Relaxed structures: HgZnSSe

In HgZnSSe, a fraction x of the S atoms was replaced by Te. Every composition used one cell of 12 atoms with 3 of these sites, and the atoms and the lattice relaxed.

HgZnSSe (P3m1), relaxed in PBE:
{"group": "P3m1", "cell": {"a": 4.135, "c": 6.793}, "sites": [["Hg", "1b", "1/3", "2/3", 0.5027], ["S", "1c", "2/3", "1/3", 0.6462], ["Se", "1b", "1/3", "2/3", 0.109], ["Zn", "1c", "2/3", "1/3", 0.9921]]}
